Computed properties of ScPtAgGa (F-43m)

This crystal was derived from MgPtAgGa (F-43m; itself made from MgPtZn2 by substitution) by replacing Mg by In, then replacing In by Sc.

PBEsol: plane-wave DFT (VASP), gave the structure
MACE-MPA-0: machine-learned potential, relaxed for itself

Computing times, on virtual CPUs of a shared server
Method | k-points | One run
PBEsol (VASP) | 10×10×10 | 93 s on 1 CPU
MACE-MPA-0 | n/a | under 1 s on 1 CPU
One run is the wall time to compute the 4-atom cell from scratch, at fixed geometry with those k-points, plus any analysis of its bands, orbitals and charges, which differs between methods.

A machine-learned potential finds that this structure, once disturbed, distorts and gains at least 97 meV per atom. The density of states is a broadened average over interpolated bands, and can be 20% or more from the value at the Fermi level itself. The Fermi velocity is from interpolated bands, which at times puts it 10 to 20% too low.

Cubic, F-43m (No. 216), with a = 6.379 Å
Sc 4b (0, 0, 1/2)
Ga 4c (1/4, 1/4, 1/4)
Ag 4d (1/4, 1/4, 3/4)
Pt 4a (0, 0, 0)

Method | Formation energy (eV/atom) | Volume per atom (Å³) | Density of states at E_F (states/eV per atom) | Mean Fermi velocity (10⁵ m/s)
PBEsol | −0.594 | 16.22 | 0.39 | 6.1
MACE-MPA-0 | −0.562 | 17.11 | n/a | n/a

It has no band gap in PBEsol, and the states at the Fermi level are mainly Sc d and Pt d.

At 0 K, MACE-MPA-0 finds it unstable against strain.